Relaxed structures: KBi2NbO6

In KBi2NbO6, one K atom in 4 was replaced by Rb, Sr or Ba. All runs used one cell of 40 atoms, in which the atoms and the lattice relaxed.

KBi2NbO6 (C2/c), relaxed in PBEsol:
{"group": "C2/c", "cell": {"a": 10.776, "b": 10.015, "c": 6.254, "beta": 90.81}, "sites": [["Bi", "8f", 0.1656, 0.3844, 0.3302], ["K", "4e", 0, 0.083, 0.25], ["Nb", "4e", 0, 0.2707, 0.75], ["O", "8f", 0.0354, 0.3223, 0.0419], ["O", "8f", 0.1179, 0.14, 0.6798], ["O", "8f", 0.1556, 0.423, 0.6929]]}

KBi2NbO6 (C2/c), relaxed in r2SCAN:
{"group": "C2/c", "cell": {"a": 10.994, "b": 10.011, "c": 6.191, "beta": 90.37}, "sites": [["Bi", "8f", 0.1675, 0.3834, 0.6763], ["K", "4e", 0, 0.0845, 0.75], ["Nb", "4e", 0, 0.27, 0.25], ["O", "8f", 0.0298, 0.3297, 0.9608], ["O", "8f", 0.1168, 0.1406, 0.3175], ["O", "8f", 0.1621, 0.425, 0.3137]]}

KBi2NbO6 (C2/c), relaxed in HSE06:
{"group": "C2/c", "cell": {"a": 11.078, "b": 10.107, "c": 6.189, "beta": 90.99}, "sites": [["Bi", "8f", 0.1617, 0.383, 0.6759], ["K", "4e", 0, 0.0804, 0.75], ["Nb", "4e", 0, 0.2688, 0.25], ["O", "8f", 0.0289, 0.3241, 0.9577], ["O", "8f", 0.1171, 0.1445, 0.3147], ["O", "8f", 0.1524, 0.43, 0.3177]]}

KBi2NbO6 (C2/c), relaxed in r2SCANh:
{"group": "C2/c", "cell": {"a": 11.029, "b": 9.975, "c": 6.155, "beta": 90.87}, "sites": [["Bi", "8f", 0.167, 0.3826, 0.6777], ["K", "4e", 0, 0.0842, 0.75], ["Nb", "4e", 0, 0.2699, 0.25], ["O", "8f", 0.0282, 0.3311, 0.9609], ["O", "8f", 0.1165, 0.1413, 0.3174], ["O", "8f", 0.1621, 0.4264, 0.3164]]}

Rb substituting for K in KBi2NbO6 (C2/c), 1 in 4, relaxed in PBEsol:
{"group": "C2", "cell": {"a": 16.391, "b": 10.094, "c": 10.778, "beta": 130.25}, "sites": [["Bi", "4c", 0.0392, 0.2592, 0.3739], ["Bi", "4c", 0.0416, 0.7609, 0.8758], ["Bi", "4c", 0.2096, 0.4908, 0.8757], ["Bi", "4c", 0.2106, 0.9894, 0.3753], ["K", "2b", 0, 0.9569, 0.5], ["K", "4c", 0.25, 0.7923, 0.7555], ["Nb", "2a", 0, 0.0993, 0], ["Nb", "2b", 0, 0.605, 0.5], ["Nb", "4c", 0.25, 0.1472, 0.7501], ["O", "4c", 0.0267, 0.9513, 0.184], ["O", "4c", 0.0297, 0.4507, 0.6842], ["O", "4c", 0.0342, 0.2282, 0.1529], ["O", "4c", 0.0376, 0.7342, 0.6544], ["O", "4c", 0.1035, 0.1951, 0.6385], ["O", "4c", 0.1057, 0.7053, 0.139], ["O", "4c", 0.1458, 0.555, 0.6073], ["O", "4c", 0.1466, 0.0483, 0.1134], ["O", "4c", 0.2146, 0.5187, 0.095], ["O", "4c", 0.2195, 0.2987, 0.5662], ["O", "4c", 0.2202, 0.0158, 0.6032], ["O", "4c", 0.2229, 0.7989, 0.0623], ["Rb", "2a", 0, 0.4584, 0]]}

Ba substituting for K in KBi2NbO6 (C2/c), 1 in 4, relaxed in PBEsol:
{"group": "C2", "cell": {"a": 16.339, "b": 10.023, "c": 10.635, "beta": 129.28}, "sites": [["Ba", "2a", 0, 0.4662, 0], ["Bi", "4c", 0.04, 0.2534, 0.3751], ["Bi", "4c", 0.0425, 0.7746, 0.8767], ["Bi", "4c", 0.2069, 0.4884, 0.875], ["Bi", "4c", 0.213, 0.9915, 0.3807], ["K", "2b", 0, 0.9548, 0.5], ["K", "4c", 0.2447, 0.7897, 0.7461], ["Nb", "2a", 0, 0.1061, 0], ["Nb", "2b", 0, 0.6005, 0.5], ["Nb", "4c", 0.2485, 0.6489, 0.2494], ["O", "4c", 0.0272, 0.7312, 0.65], ["O", "4c", 0.0278, 0.4475, 0.6838], ["O", "4c", 0.0341, 0.9659, 0.1948], ["O", "4c", 0.0349, 0.2452, 0.1502], ["O", "4c", 0.1018, 0.6962, 0.1464], ["O", "4c", 0.1027, 0.1831, 0.6395], ["O", "4c", 0.1432, 0.0548, 0.1021], ["O", "4c", 0.1461, 0.5529, 0.6154], ["O", "4c", 0.1991, 0.5131, 0.089], ["O", "4c", 0.2173, 0.0127, 0.5987], ["O", "4c", 0.2224, 0.2956, 0.5714], ["O", "4c", 0.2313, 0.7916, 0.0797]]}
